Relaxed structures: Zr5Al3

Films of Zr5Al3 with (101) faces were cut to different thicknesses. Each has the bulk's composition, and bare surfaces. The in-plane lattice was held at the bulk's, and all atoms relaxed.

The (101) surface of Zr5Al3 (I4/mcm), 4.8 Å film, relaxed in r2SCAN:
16
Lattice="8.2759 -0.0021 0 -0.8753 8.2294 0 0 0 17.0378" pbc="T T F"
Zr 6.182 5.914 6.789
Al 7.797 0.328 7.227
Zr 1.428 7.207 7.161
Al 3.703 1.484 7.297
Zr 3.52 4.406 7.452
Zr 6.272 2.875 7.575
Al 0.294 4.675 7.639
Zr 4.411 7.674 8.472
Zr 1.243 2.125 8.566
Al 5.36 5.124 9.399
Zr -0.618 6.924 9.463
Zr 2.133 5.393 9.586
Al 2.826 0.085 9.741
Al 7.008 1.239 9.811
Zr 4.226 2.591 9.877
Zr 7.748 3.882 10.249

The (101) surface of Zr5Al3 (I4/mcm), 4.8 Å film, relaxed in PBEsol:
16
Lattice="8.1993 0.0001 0 -0.8651 8.1535 0 0 0 17.0378" pbc="T T F"
Zr 6.12 5.852 6.85
Al 7.728 0.342 7.218
Zr 1.421 7.146 7.197
Al 3.681 1.488 7.253
Zr 3.479 4.368 7.452
Zr 6.213 2.885 7.617
Al 0.338 4.604 7.6
Zr 4.358 7.621 8.464
Zr 1.246 2.089 8.574
Al 5.266 5.106 9.437
Zr -0.609 6.825 9.421
Zr 2.125 5.342 9.586
Al 2.788 0.069 9.785
Al 6.94 1.214 9.82
Zr 4.183 2.564 9.841
Zr 7.683 3.858 10.188

The (101) surface of Zr5Al3 (I4/mcm), 7.2 Å film, relaxed in r2SCAN:
24
Lattice="8.2759 -0.0021 0 -0.8753 8.2294 0 0 0 19.4334" pbc="T T F"
Zr 6.353 5.85 6.825
Al 7.861 0.393 7.201
Al 3.716 1.601 7.193
Zr 3.409 4.417 7.292
Zr 1.383 7.329 7.328
Zr 6.363 2.926 7.541
Al 0.425 4.616 7.793
Zr 4.394 7.647 8.106
Zr 1.287 2.031 8.837
Al 5.269 5.161 9.372
Zr -0.654 6.964 9.51
Al 6.958 1.168 9.717
Zr 2.428 5.334 9.717
Zr 4.374 2.441 9.923
Al 1.956 8.141 10.062
Zr 7.54 3.849 10.596
Zr 4.52 7.533 11.327
Al 1.926 3.267 11.64
Zr 0.494 0.764 11.893
Zr 4.522 4.505 12.105
Zr 1.412 6.213 12.141
Al 6.092 1.984 12.233
Al 6.856 6.219 12.24
Zr 3.402 1.062 12.608

The (101) surface of Zr5Al3 (I4/mcm), 7.2 Å film, relaxed in PBEsol:
24
Lattice="8.1993 0.0001 0 -0.8651 8.1535 0 0 0 19.4334" pbc="T T F"
Zr 6.285 5.807 6.871
Al 7.763 0.424 7.206
Al 3.659 1.6 7.21
Zr 3.378 4.406 7.325
Zr 1.355 7.247 7.327
Zr 6.268 2.945 7.599
Al 0.43 4.554 7.799
Zr 4.316 7.582 8.159
Zr 1.282 2.015 8.843
Al 5.221 5.126 9.404
Zr -0.638 6.896 9.494
Al 6.9 1.166 9.717
Zr 2.412 5.292 9.717
Zr 4.33 2.428 9.939
Al 1.952 8.067 10.03
Zr 7.472 3.822 10.591
Zr 4.489 7.426 11.274
Al 1.887 3.243 11.635
Zr 0.537 0.725 11.834
Zr 4.468 4.447 12.107
Zr 1.43 6.158 12.108
Al 6.072 1.945 12.228
Al 6.809 6.142 12.224
Zr 3.381 1.044 12.562

The (101) surface of Zr5Al3 (I4/mcm), 9.6 Å film, relaxed in r2SCAN:
32
Lattice="8.2759 -0.0021 0 -0.8753 8.2294 0 0 0 21.8291" pbc="T T F"
Zr 6.337 5.9 6.803
Al 3.757 1.679 7.028
Al 7.809 0.423 7.226
Zr 3.446 4.496 7.241
Zr 1.376 7.455 7.45
Zr 6.385 2.978 7.498
Al 0.422 4.675 7.765
Zr 4.312 7.677 8.184
Zr 1.322 2.079 8.741
Al 5.223 5.127 9.357
Zr -0.697 6.923 9.491
Al 6.961 1.191 9.687
Zr 2.422 5.308 9.673
Zr 4.322 2.398 9.848
Al 1.952 8.165 10.211
Zr 7.562 3.869 10.481
Zr 4.621 7.499 11.348
Al 1.955 3.205 11.618
Zr 0.461 0.742 11.981
Al 6.097 1.947 12.142
Zr 1.485 6.062 12.157
Zr 4.604 4.447 12.338
Al 6.96 6.241 12.473
Zr 3.46 1.061 13.089
Zr 7.87 3.691 13.645
Al 3.485 6.695 14.064
Zr 6.673 0.16 14.331
Zr 2.531 3.915 14.379
Al 5.249 2.716 14.603
Zr 0.461 6.873 14.588
Al 1.025 1.462 14.801
Zr 5.846 5.468 15.026

The (101) surface of Zr5Al3 (I4/mcm), 9.6 Å film, relaxed in PBEsol:
32
Lattice="8.1993 0.0001 0 -0.8651 8.1535 0 0 0 21.8291" pbc="T T F"
Zr 6.266 5.865 6.876
Al 3.732 1.701 7.062
Al 7.727 0.464 7.228
Zr 3.418 4.51 7.291
Zr 1.375 7.416 7.51
Zr 6.328 3.016 7.573
Al 0.448 4.65 7.773
Zr 4.262 7.618 8.222
Zr 1.319 2.088 8.755
Al 5.183 5.121 9.421
Zr -0.67 6.878 9.488
Al 6.902 1.185 9.7
Zr 2.411 5.275 9.696
Zr 4.29 2.41 9.848
Al 1.941 8.121 10.239
Zr 7.501 3.839 10.472
Zr 4.572 7.427 11.357
Al 1.933 3.145 11.59
Zr 0.449 0.702 11.981
Al 6.036 1.928 12.13
Zr 1.462 5.991 12.133
Zr 4.544 4.388 12.341
Al 6.89 6.146 12.409
Zr 3.42 1.025 13.074
Zr 7.811 3.648 13.608
Al 3.426 6.616 14.056
Zr 6.61 0.097 14.256
Zr 2.499 3.85 14.32
Zr 0.456 6.756 14.538
Al 5.211 2.649 14.601
Al 1.007 1.412 14.767
Zr 5.807 5.401 14.953

The (101) surface of Zr5Al3 (I4/mcm), 12.0 Å film, relaxed in r2SCAN:
40
Lattice="8.2759 -0.0021 0 -0.8753 8.2294 0 0 0 24.2248" pbc="T T F"
Zr 6.336 5.867 6.799
Al 3.746 1.605 7.068
Al 7.832 0.392 7.215
Zr 3.45 4.415 7.255
Zr 1.362 7.369 7.349
Zr 6.36 2.929 7.452
Al 0.393 4.627 7.769
Zr 4.339 7.629 8.146
Zr 1.312 2.024 8.776
Al 5.223 5.108 9.35
Zr -0.693 6.94 9.506
Zr 2.388 5.318 9.647
Al 6.942 1.201 9.666
Zr 4.307 2.413 9.85
Al 1.982 8.139 10.122
Zr 7.562 3.895 10.509
Zr 4.639 7.481 11.318
Al 1.94 3.286 11.698
Zr 0.477 0.772 11.901
Al 6.103 1.974 12.112
Zr 1.531 6.094 12.112
Zr 4.626 4.482 12.324
Al 6.972 6.201 12.527
Zr 3.458 1.101 12.907
Zr 7.86 3.627 13.716
Al 3.518 6.758 14.103
Zr 6.729 0.235 14.375
Al 5.246 2.727 14.559
Zr 0.67 6.864 14.578
Zr 2.608 3.971 14.719
Al 1.037 1.432 14.875
Zr 5.783 5.445 15.448
Zr 3.637 0.819 16.079
Al 0.192 4.807 16.456
Zr 7.025 2.33 16.772
Zr 2.817 6.06 16.876
Al 4.347 3.526 17.01
Zr -0.34 7.824 16.97
Al 5.11 7.82 17.157
Zr 1.674 2.618 17.426

The (101) surface of Zr5Al3 (I4/mcm), 12.0 Å film, relaxed in PBEsol:
40
Lattice="8.1993 0.0001 0 -0.8651 8.1535 0 0 0 24.2248" pbc="T T F"
Zr 6.263 5.824 6.879
Al 3.694 1.616 7.111
Al 7.739 0.425 7.239
Zr 3.41 4.42 7.31
Zr 1.346 7.302 7.413
Zr 6.276 2.95 7.523
Al 0.398 4.575 7.798
Zr 4.274 7.567 8.203
Zr 1.302 2.013 8.81
Al 5.171 5.08 9.414
Zr -0.685 6.886 9.521
Al 6.871 1.204 9.686
Zr 2.365 5.259 9.679
Zr 4.253 2.403 9.876
Al 1.963 8.068 10.155
Zr 7.502 3.871 10.523
Zr 4.591 7.409 11.316
Al 1.912 3.234 11.707
Zr 0.471 0.729 11.895
Al 6.049 1.959 12.112
Zr 1.5 6.017 12.112
Zr 4.549 4.436 12.33
Al 6.888 6.133 12.517
Zr 3.423 1.084 12.908
Zr 7.797 3.606 13.702
Al 3.49 6.694 14.07
Zr 6.68 0.22 14.349
Al 5.211 2.697 14.538
Zr 0.655 6.798 14.545
Zr 2.594 3.936 14.704
Al 1.045 1.416 14.811
Zr 5.738 5.398 15.415
Zr 3.614 0.786 16.021
Al 0.182 4.77 16.427
Zr 7.01 2.29 16.702
Zr 2.794 6 16.811
Zr -0.29 7.748 16.915
Al 4.345 3.478 16.986
Al 5.091 7.734 17.114
Zr 1.67 2.58 17.346
